Relaxed structures: LaTa2Ge2

In LaTa2Ge2, every La atom was replaced by Y or Lu. Each began in the structure of LaTa2Ge2, and the atoms and the lattice relaxed within its symmetry.

LaTa2Ge2 (I4/mmm), relaxed in LDA (VASP):
{"group": "I4/mmm", "cell": {"a": 4.048, "c": 12.107}, "sites": [["Ge", "4e", 0, 0, 0.3933], ["La", "2a", 0, 0, 0], ["Ta", "4d", 0, 0.5, 0.25]]}

LaTa2Ge2 (I4/mmm), relaxed in mBEEF (VASP):
{"group": "I4/mmm", "cell": {"a": 4.066, "c": 12.141}, "sites": [["Ge", "4e", 0, 0, 0.3914], ["La", "2a", 0, 0, 0], ["Ta", "4d", 0, 0.5, 0.25]]}

YTa2Ge2 (I4/mmm), relaxed in PBEsol (our DFT code):
{"group": "I4/mmm", "cell": {"a": 3.99, "c": 11.915}, "sites": [["Ge", "4e", 0, 0, 0.3972], ["Ta", "4d", 0, 0.5, 0.25], ["Y", "2a", 0, 0, 0]]}

YTa2Ge2 (I4/mmm), relaxed in LDA (VASP):
{"group": "I4/mmm", "cell": {"a": 3.963, "c": 11.892}, "sites": [["Ge", "4e", 0, 0, 0.3974], ["Ta", "4d", 0, 0.5, 0.25], ["Y", "2a", 0, 0, 0]]}

YTa2Ge2 (I4/mmm), relaxed in mBEEF (VASP):
{"group": "I4/mmm", "cell": {"a": 3.989, "c": 11.925}, "sites": [["Ge", "4e", 0, 0, 0.3962], ["Ta", "4d", 0, 0.5, 0.25], ["Y", "2a", 0, 0, 0]]}

LuTa2Ge2 (I4/mmm), relaxed in PBEsol (our DFT code):
{"group": "I4/mmm", "cell": {"a": 3.966, "c": 11.821}, "sites": [["Ge", "4e", 0, 0, 0.3982], ["Lu", "2a", 0, 0, 0], ["Ta", "4d", 0, 0.5, 0.25]]}

LuTa2Ge2 (I4/mmm), relaxed in LDA (VASP):
{"group": "I4/mmm", "cell": {"a": 3.936, "c": 11.808}, "sites": [["Ge", "4e", 0, 0, 0.3985], ["Lu", "2a", 0, 0, 0], ["Ta", "4d", 0, 0.5, 0.25]]}
